Relaxed structures: YNbO4

In YNbO4, one O atom in 16 (4-fold site) was replaced by H or N. All runs used one cell of 24 atoms, in which the atoms and the lattice relaxed.

H substituting for O (4-fold site) in YNbO4 (P2/c), 1 in 16, spin-polarized, relaxed in PBE (VASP):
24
Lattice="4.4123 -0.0472 5.4559 -5.1217 5.4793 -0.2149 -5.1387 -5.4918 -0.1068" pbc="T T T"
O -7.803 -0.36 -0.179
O -2.647 -0.305 0.057
O -5.173 3.165 0.319
O -5.163 -2.34 0.365
Y -6.573 1.439 1.118
Nb -4.044 -1.102 1.216
Y -1.429 1.443 1.222
Nb -4.021 4.378 1.157
O -2.856 3.176 2.003
O -2.837 -2.237 2.074
O -5.355 -0.395 2.459
O -0.332 -0.341 2.551
H -3.037 0.326 2.649
O -3.043 -5.174 2.7
O -0.415 2.263 3.132
O -0.483 -3.228 3.207
Nb -4.386 1.041 3.86
Y -1.815 4.012 3.917
Y -1.788 -1.527 3.978
Nb 0.712 1.061 4.006
O -3.129 2.209 4.62
O -3.231 -3.251 4.717
O -0.651 0.251 5.204
O -0.677 -5.218 5.259

N substituting for O (4-fold site) in YNbO4 (P2/c), 1 in 16, spin-polarized, relaxed in PBE (VASP):
24
Lattice="4.3751 -0.0149 5.5049 -5.1042 5.5062 -0.1635 -5.0914 -5.4938 -0.1438" pbc="T T T"
O -7.726 -0.296 -0.077
O -2.602 -0.363 -0.013
O -5.168 -2.3 0.37
O -5.132 3.206 0.367
Nb -3.921 -1.135 1.187
Y -6.5 1.43 1.157
Nb -4.006 4.417 1.238
Y -1.477 1.452 1.269
O -2.821 -2.356 2.056
O -2.846 3.223 2.081
O -5.335 -0.332 2.397
O -0.318 -0.321 2.573
O -2.985 -5.173 2.718
N -3.158 0.299 2.675
O -0.44 -3.183 3.224
O -0.427 2.295 3.173
Y -1.855 -1.449 3.988
Nb 0.708 1.091 4.029
Nb -4.384 1.17 3.969
Y -1.782 4.062 3.971
O -3.228 -3.212 4.754
O -3.155 2.316 4.769
O -0.63 0.314 5.226
O -0.657 -5.184 5.271
